Relaxed structures: TiAl

In TiAl, every Ti atom was replaced by V, Zr, Nb or Ta. Each began in the structure of TiAl, and the atoms and the lattice relaxed within its symmetry.

VAl (P4/mmm), relaxed in PBE (VASP):
{"group": "P4/mmm", "cell": {"a": 2.662, "c": 4.029}, "sites": [["Al", "1a", 0, 0, 0], ["V", "1d", 0.5, 0.5, 0.5]]}

ZrAl (P4/mmm), relaxed in PBE (VASP):
{"group": "P4/mmm", "cell": {"a": 3.046, "c": 4.166}, "sites": [["Al", "1a", 0, 0, 0], ["Zr", "1d", 0.5, 0.5, 0.5]]}

NbAl (P4/mmm), unstable to distortion according to a learned potential, relaxed in PBE (VASP):
{"group": "P4/mmm", "cell": {"a": 2.825, "c": 4.212}, "sites": [["Al", "1a", 0, 0, 0], ["Nb", "1d", 0.5, 0.5, 0.5]]}

VAl (P4/mmm), held on the lattice of TiAl, spin-polarized, relaxed in PBE (VASP):
{"group": "P4/mmm", "cell": {"a": 2.825, "c": 4.065}, "sites": [["Al", "1a", 0, 0, 0], ["V", "1d", 0.5, 0.5, 0.5]]}
